ZrSe2I2 (C2/m)

The starting structure is a calculated one, made by putting other elements into a structure from the Materials Project or the Crystallography Open Database and relaxing it with the learned potential PET-OMat.

How was it computed?
Structure relaxed by r2SCAN+D3(BJ) in our DFT code. Also run on that structure: G0W0@r2SCAN (VASP).

Computing times, on virtual CPUs of a shared Intel Xeon server
Method | k-points | One run
r2SCAN+D3(BJ) (our DFT code) | 4×4×4 | 2.5 min on 1 CPU
r2SCAN+D3(BJ) (VASP) | 4×4×4 | not given
r2SCAN+D3(BJ)-ATM (our DFT code) | 4×4×4 | 1.7 min on 1 CPU
DD-r2SCANH (VASP) | 2×2×2 | not given
HSE06+D3(BJ) (our DFT code) | 2×2×2 | 1.7 min on 1 CPU
G0W0@r2SCAN (VASP) | 2×2×2 | not given
evGW@r2SCAN (VASP) | 2×2×2 | not given
One run is the wall time to compute the 10-atom cell from scratch, at fixed geometry with those k-points, plus any analysis of its bands, orbitals and charges, which differs between methods. One run of DD-r2SCANH (VASP) leaves out the run for its permittivity. Semilocal runs correct the energies, forces and stresses of HSE06+D3(BJ) (our DFT code) for a coarse k-mesh, and a single run's time leaves them out.

The G0W0@r2SCAN k-mesh misses a band edge, which was reached by a step of 0.19 eV along the r2SCAN+D3(BJ) bands. Spin-orbit coupling is left out of the properties listed below, though the crystal holds I. The formation energy's elemental references include the I2 molecule.

Where are the atoms?
{"space_group": "C2/m (No. 12)", "abc_angstrom": [7.297, 12.779, 7.507], "angles": [90, 110.72, 90], "sites": [["Se", "4i", 0.1234, 0, 0.3063], ["Se", "4i", 0.3092, 0, 0.1104], ["Zr", "4g", 0, 0.1361, 0], ["I", "8j", 0.2633, 0.2955, 0.244]]}

What does the calculation predict?
Property | r2SCAN+D3(BJ) | G0W0@r2SCAN
Band gap (eV) | 1.40 | 2.31
Formation energy (eV/atom) | −1.188 | n/a
Volume per atom (Å³) | 32.74 | n/a

In r2SCAN+D3(BJ) the gap is nearly direct; the valence edge is mainly Se p and I p; the conduction edge is mainly Zr d. evGW@r2SCAN tends to overestimate gaps. The self-consistent evGW@r2SCAN in the program VASP gives a band gap of 2.58 eV. VdW-DF2 in the program VASP disagrees on the volume per atom, giving 36.34 Å³. The hybrid HSE06+D3(BJ) in our DFT code disagrees on the volume per atom, giving 30.24 Å³.

What is known of its stability?
At 0 K, r2SCAN+D3(BJ) finds no imaginary vibration at the zone centre.